Mg2Ga2O5 (P21/m)

This crystal was modelled from Mg2B2O5 (P-1) by replacing B by Ga.

How was it computed?
We optimised the atoms and lattice with plane-wave PBE in VASP, keeping the symmetry. We then ran the hybrid PBE0@PBE (GPAW) on the result. For comparison we relaxed it with the machine-learned potential SevenNet-l3i5+D3(BJ).

Computing times, on virtual CPUs of a shared server
Method | k-points | One run
PBE (VASP) | 6×3×2 | not given
r2SCAN (VASP) | 6×3×2 | not given
PBE0@PBE (GPAW) | 4×2×1 | 1.9 min on 4 CPUs
SevenNet-l3i5+D3(BJ) | n/a | 1.8 s on 1 CPU
One run is the wall time to compute the 18-atom cell from scratch, at fixed geometry with those k-points, plus any analysis of its bands, orbitals and charges, which differs between methods.

An atom moved by 1.5 Å as the cell relaxed, so its bonds may not be those that it was built with.

Where are the atoms?
data_Mg2Ga2O5
_symmetry_space_group_name_H-M 'P21/m'
_symmetry_Int_Tables_number 11
_cell_length_a 7.227
_cell_length_b 3.192
_cell_length_c 9.84
_cell_angle_alpha 90
_cell_angle_beta 102.33
_cell_angle_gamma 90
loop_
_atom_site_label
_atom_site_fract_x
_atom_site_fract_y
_atom_site_fract_z
Ga1 0.3159 0.25 0.1126
Ga2 0.12 0.75 0.3303
O1 0.1386 0.25 0.6825
O2 0.6681 0.25 0.5354
O3 0.1147 0.25 0.2143
O4 0.2822 0.75 0.0075
O5 0.5301 0.25 0.2499
Mg1 0.7836 0.25 0.1994
Mg2 0.4037 0.25 0.6037

What is known of its stability?
At 0 K, SevenNet-l3i5+D3(BJ) finds no imaginary vibration in a supercell of 72 atoms.

What does the calculation predict?
Method | Band gap (eV) | Formation energy (eV/atom) | Volume per atom (Å³) | Bulk modulus (GPa)
PBE | 2.54 | −2.226 | 12.32 | n/a
PBE0@PBE | 4.99 | n/a | n/a | n/a
SevenNet-l3i5+D3(BJ) | n/a | −2.278 | 12.02 | 106

In PBE the gap is nearly direct; the valence edge is mainly O p; the conduction edge is mainly Ga s and O s.